Relaxed structures from a DFT study of Sn on As's site in AlAs (F-43m)

They can include metastable forms, forms that only their symmetry keeps from distorting, and reference structures, such as a clean host or a free molecule. Many lattices were held, and may come from another functional.

A supercell with the defect (32 Al, 31 As and 1 Sn atoms, charge -1), relaxed in r2SCAN:
64
Lattice="0 11.3537 0 -11.3537 0 0 0 0 11.3537" pbc="T T T"
Al -5.682 0 0
Al -2.832 2.839 0
Al -5.663 5.691 0.002
Al 0 5.671 0
Al -8.515 8.522 0
Al -2.852 8.502 0.002
Sn -9.935 1.419 1.42
As -4.258 1.419 1.42
As -7.064 4.289 1.413
As -1.452 4.289 1.426
As -9.935 7.096 1.42
As -4.258 7.096 1.42
As -7.064 9.902 1.426
As -1.452 9.902 1.413
Al -2.832 0 2.838
Al -5.682 2.839 2.838
Al -8.515 5.671 2.838
Al -2.852 5.691 2.835
Al -5.663 8.502 2.835
Al 0 8.522 2.838
Al -0.051 2.891 2.89
Al -8.463 11.302 2.89
As -7.064 1.412 4.29
As -1.452 1.425 4.29
As -9.942 4.289 4.29
As -4.258 4.259 4.26
As -7.095 7.095 4.26
As -1.421 7.096 4.26
As -9.928 9.902 4.29
As -4.258 9.933 4.26
Al -5.663 0.003 5.69
Al 0 0 5.671
Al -8.515 2.839 5.671
Al -2.852 2.836 5.69
Al -11.351 5.691 5.69
Al -5.678 5.675 5.675
Al -8.517 8.502 5.69
Al -2.836 8.517 5.675
As -9.935 1.419 7.097
As -4.258 1.419 7.097
As -7.095 4.259 7.096
As -1.421 4.259 7.097
As -9.935 7.096 7.097
As -4.258 7.096 7.097
As -7.095 9.933 7.097
As -1.421 9.933 7.096
Al -8.515 0 8.521
Al -2.852 0.003 8.501
Al -5.663 2.836 8.501
Al 0.001 2.839 8.521
Al -8.517 5.691 8.501
Al -2.836 5.675 8.517
Al -11.351 8.502 8.501
Al -5.678 8.517 8.517
As -7.064 1.425 9.903
As -1.452 1.412 9.903
As -9.928 4.289 9.903
As -4.258 4.259 9.933
As -7.095 7.096 9.933
As -1.421 7.095 9.933
As -9.942 9.902 9.903
As -4.258 9.933 9.933
Al -8.463 2.891 11.301
Al -0.052 11.302 11.301

A supercell with the defect (108 Al, 107 As and 1 Sn atoms, charge -1), relaxed in r2SCAN:
216
Lattice="0 17.0306 0 -17.0306 0 0 0 0 17.0306" pbc="T T T"
Al -11.363 0 0.001
Al -5.673 0 -0.001
Al -8.519 2.839 0
Al -2.829 2.838 0
Al -11.331 5.699 0.005
Al 0 5.667 0.001
Al -14.192 8.511 0
Al 0 11.357 -0.001
Al -14.192 14.202 0
Al -2.861 14.169 0.004
Sn -15.613 1.418 1.421
As -9.937 1.419 1.42
As -4.255 1.419 1.419
As -12.736 4.295 1.411
As -7.097 4.258 1.419
As -1.459 4.297 1.428
As -15.612 7.093 1.42
As -9.916 7.115 1.422
As -4.278 7.116 1.417
As -12.773 9.934 1.419
As -7.096 9.934 1.419
As -1.42 9.935 1.419
As -15.611 12.775 1.419
As -9.915 12.753 1.417
As -4.277 12.754 1.421
As -12.734 15.572 1.428
As -7.096 15.611 1.419
As -1.457 15.574 1.41
Al -8.519 0 2.839
Al -2.828 0.002 2.837
Al -11.363 2.838 2.838
Al -5.673 2.839 2.839
Al -14.193 5.667 2.838
Al -8.514 5.678 2.84
Al -2.862 5.701 2.834
Al -11.353 8.517 2.84
Al -5.684 8.523 2.841
Al 0 8.512 2.839
Al -8.507 11.346 2.841
Al -14.191 11.357 2.839
Al -2.839 11.353 2.84
Al -11.329 14.168 2.834
Al -5.677 14.192 2.84
Al 0.002 14.203 2.837
Al -0.055 2.896 2.894
Al -14.134 16.975 2.894
As -12.734 1.41 4.297
As -7.096 1.419 4.258
As -1.457 1.429 4.295
As -15.62 4.296 4.297
As -9.933 4.257 4.258
As -4.262 4.263 4.263
As -12.773 7.097 4.258
As -7.097 7.099 4.261
As -1.425 7.101 4.263
As -15.611 9.935 4.258
As -9.932 9.934 4.261
As -4.26 9.936 4.261
As -12.768 12.768 4.263
As -7.095 12.771 4.261
As -1.418 12.772 4.257
As -15.602 15.574 4.295
As -9.93 15.606 4.263
As -4.258 15.612 4.257
Al -11.33 0.004 5.701
Al -5.677 -0.001 5.677
Al 0.002 0.002 5.666
Al -14.192 2.838 5.667
Al -8.514 2.84 5.678
Al -2.861 2.835 5.7
Al -17.027 5.701 5.701
Al -11.355 5.676 5.676
Al -5.679 5.679 5.678
Al -14.19 8.517 5.678
Al -8.516 8.515 5.679
Al -2.84 8.518 5.678
Al -11.352 11.352 5.678
Al -5.676 11.355 5.679
Al -0.001 11.353 5.677
Al -14.196 14.169 5.7
Al -8.513 14.191 5.678
Al -2.836 14.195 5.675
As -15.611 1.419 7.094
As -9.915 1.422 7.116
As -4.277 1.417 7.115
As -12.773 4.257 7.098
As -7.097 4.261 7.099
As -1.425 4.263 7.101
As -15.609 7.116 7.116
As -9.935 7.096 7.096
As -4.259 7.098 7.098
As -12.77 9.934 7.099
As -7.096 9.935 7.097
As -1.422 9.936 7.098
As -15.613 12.754 7.115
As -9.933 12.771 7.098
As -4.257 12.774 7.095
As -12.768 15.606 7.101
As -7.095 15.608 7.098
As -1.418 15.612 7.097
Al -14.192 0 8.512
Al -2.839 -0.001 8.516
Al -11.353 2.84 8.517
Al -5.684 2.841 8.523
Al 0 2.839 8.512
Al -14.19 5.678 8.517
Al -8.516 5.679 8.515
Al -2.84 5.679 8.517
Al -11.352 8.515 8.515
Al -5.677 8.516 8.516
Al -0.003 8.523 8.523
Al -14.19 11.346 8.523
Al -8.515 11.353 8.516
Al -2.84 11.355 8.514
Al -11.352 14.191 8.517
Al -5.676 14.191 8.514
Al -0.001 14.192 8.516
Al -8.507 17.028 8.523
As -12.773 1.419 9.935
As -7.096 1.419 9.935
As -1.42 1.419 9.934
As -15.612 4.258 9.935
As -9.932 4.261 9.935
As -4.26 4.261 9.935
As -12.77 7.098 9.935
As -7.096 7.097 9.935
As -1.423 7.099 9.935
As -15.611 9.934 9.935
As -9.933 9.934 9.935
As -4.259 9.935 9.934
As -12.77 12.77 9.935
As -7.096 12.772 9.934
As -1.422 12.771 9.934
As -15.611 15.611 9.934
As -9.932 15.608 9.935
As -4.26 15.608 9.934
Al -8.508 2.841 11.346
Al -14.19 8.522 11.346
Al -0.003 11.346 11.346
Al -5.684 17.028 11.346
Al 0 0 11.357
Al -14.192 2.839 11.358
Al -2.84 2.84 11.352
Al -11.353 5.678 11.352
Al -5.677 5.679 11.354
Al -0.002 5.678 11.352
Al -8.515 8.515 11.354
Al -2.84 8.515 11.354
Al -11.352 11.354 11.354
Al -5.677 11.354 11.353
Al -14.19 14.191 11.352
Al -8.516 14.19 11.354
Al -2.84 14.191 11.352
Al -11.352 17.029 11.352
As -15.612 1.419 12.776
As -9.916 1.417 12.754
As -4.278 1.422 12.753
As -12.768 4.262 12.769
As -7.096 4.261 12.771
As -1.419 4.257 12.772
As -15.614 7.115 12.754
As -9.933 7.097 12.772
As -4.258 7.096 12.773
As -12.77 9.934 12.771
As -7.096 9.934 12.772
As -1.423 9.934 12.771
As -15.609 12.753 12.753
As -9.935 12.773 12.773
As -4.259 12.771 12.771
As -12.773 15.611 12.772
As -7.097 15.608 12.771
As -1.424 15.606 12.768
Al -14.193 0 14.202
Al -2.862 0.004 14.168
Al -11.331 2.834 14.17
Al -5.679 2.84 14.191
Al 0 2.838 14.202
Al -14.197 5.699 14.17
Al -8.514 5.678 14.191
Al -2.837 5.676 14.193
Al -11.353 8.516 14.191
Al -5.676 8.515 14.19
Al -0.002 8.517 14.191
Al -14.19 11.352 14.191
Al -8.516 11.354 14.19
Al -2.84 11.352 14.19
Al -17.026 14.168 14.168
Al -11.355 14.193 14.193
Al -5.678 14.191 14.19
Al -8.514 17.029 14.191
As -12.736 1.427 15.574
As -7.097 1.419 15.611
As -1.459 1.41 15.573
As -15.603 4.295 15.574
As -9.931 4.262 15.607
As -4.26 4.257 15.612
As -12.768 7.1 15.607
As -7.096 7.098 15.608
As -1.419 7.098 15.612
As -15.612 9.934 15.611
As -9.932 9.934 15.608
As -4.26 9.934 15.608
As -12.773 12.771 15.612
As -7.097 12.77 15.608
As -1.424 12.769 15.606
As -15.62 15.572 15.573
As -9.933 15.611 15.612
As -4.262 15.606 15.606
Al -14.137 2.893 16.976
Al -5.679 5.678 17.029
Al -8.508 8.523 17.028
Al -2.84 8.517 17.029
Al -5.684 11.346 17.028
Al -11.352 11.352 17.029
Al -8.514 14.191 17.029
Al -0.055 16.975 16.973

A supercell with the defect (32 Al, 31 As and 1 Sn atoms, charge -1), relaxed in HSE06 with r2SCAN's correction to the forces for the k-mesh:
64
Lattice="0 11.3524 0 -11.3524 0 0 0 0 11.3524" pbc="T T T"
Al -5.682 0.001 0
Al -2.831 2.838 0
Al -5.662 5.691 0.001
Al 0.001 5.67 0
Al -8.514 8.521 0
Al -2.852 8.501 0.002
Sn -9.934 1.419 1.419
As -4.258 1.419 1.42
As -7.063 4.289 1.412
As -1.452 4.289 1.427
As -9.934 7.095 1.42
As -4.258 7.095 1.42
As -7.064 9.901 1.427
As -1.452 9.9 1.413
Al -2.832 0.001 2.837
Al -5.682 2.838 2.837
Al -8.514 5.67 2.837
Al -2.852 5.691 2.835
Al -5.662 8.501 2.835
Al 0.001 8.521 2.837
Al -0.052 2.891 2.89
Al -8.461 11.3 2.89
As -7.064 1.411 4.29
As -1.452 1.426 4.29
As -9.941 4.289 4.29
As -4.258 4.258 4.259
As -7.095 7.094 4.259
As -1.421 7.095 4.259
As -9.927 9.9 4.29
As -4.257 9.932 4.259
Al -5.662 0.003 5.69
Al 0.001 0.001 5.67
Al -8.514 2.838 5.669
Al -2.852 2.837 5.69
Al -11.35 5.691 5.69
Al -5.678 5.675 5.674
Al -8.516 8.501 5.69
Al -2.836 8.517 5.674
As -9.934 1.419 7.096
As -4.258 1.418 7.096
As -7.095 4.258 7.095
As -1.421 4.258 7.097
As -9.934 7.095 7.096
As -4.258 7.095 7.096
As -7.095 9.932 7.097
As -1.421 9.932 7.095
Al -8.514 0.001 8.52
Al -2.852 0.003 8.5
Al -5.662 2.837 8.5
Al 0.001 2.838 8.52
Al -8.516 5.691 8.5
Al -2.836 5.675 8.516
Al -11.35 8.501 8.5
Al -5.678 8.517 8.516
As -7.063 1.426 9.901
As -1.452 1.411 9.902
As -9.927 4.289 9.901
As -4.257 4.258 9.933
As -7.095 7.096 9.933
As -1.421 7.094 9.933
As -9.941 9.901 9.902
As -4.258 9.932 9.933
Al -8.461 2.892 11.299
Al -0.052 11.3 11.299

A supercell with the defect (32 Al, 31 As and 1 Sn atoms, charge -1), relaxed in PBEsol with r2SCAN's correction to the forces for the k-mesh:
64
Lattice="0 11.3638 0 -11.3638 0 0 0 0 11.3638" pbc="T T T"
Al -5.688 0.001 0
Al -2.834 2.841 0
Al -5.668 5.696 0.002
Al 0.001 5.675 0
Al -8.523 8.53 0
Al -2.855 8.509 0.002
Sn -9.944 1.42 1.421
As -4.262 1.42 1.421
As -7.072 4.292 1.414
As -1.453 4.292 1.429
As -9.944 7.102 1.421
As -4.262 7.102 1.421
As -7.071 9.911 1.429
As -1.452 9.912 1.413
Al -2.833 0.001 2.839
Al -5.688 2.841 2.84
Al -8.523 5.675 2.84
Al -2.855 5.697 2.839
Al -11.362 8.531 2.839
Al -5.667 8.509 2.839
Al -0.05 2.893 2.891
Al -8.47 11.313 2.892
As -7.071 1.412 4.294
As -1.452 1.428 4.293
As -9.951 4.292 4.294
As -4.263 4.262 4.263
As -7.102 7.101 4.263
As -1.421 7.103 4.262
As -9.936 9.912 4.293
As -4.26 9.943 4.262
Al -11.362 0.002 5.674
Al -5.667 0.002 5.696
Al -8.523 2.841 5.675
Al -2.855 2.839 5.696
Al -11.362 5.697 5.696
Al -5.684 5.68 5.68
Al -8.525 8.509 5.696
Al -2.838 8.526 5.679
As -9.944 1.42 7.103
As -4.262 1.421 7.103
As -7.102 4.261 7.103
As -1.422 4.262 7.103
As -9.943 7.102 7.103
As -4.262 7.102 7.103
As -7.102 9.942 7.103
As -1.421 9.943 7.101
Al -8.523 0.001 8.529
Al -2.855 0.002 8.508
Al -5.668 2.839 8.509
Al 0.001 2.841 8.529
Al -8.525 5.696 8.509
Al -2.839 5.68 8.524
Al -11.362 8.509 8.508
Al -5.684 8.525 8.524
As -7.072 1.427 9.913
As -1.453 1.412 9.912
As -9.937 4.292 9.913
As -4.262 4.261 9.943
As -7.102 7.102 9.943
As -1.422 7.101 9.943
As -9.951 9.911 9.912
As -4.263 9.942 9.943
Al -8.471 2.893 11.312
Al -0.051 11.313 11.311
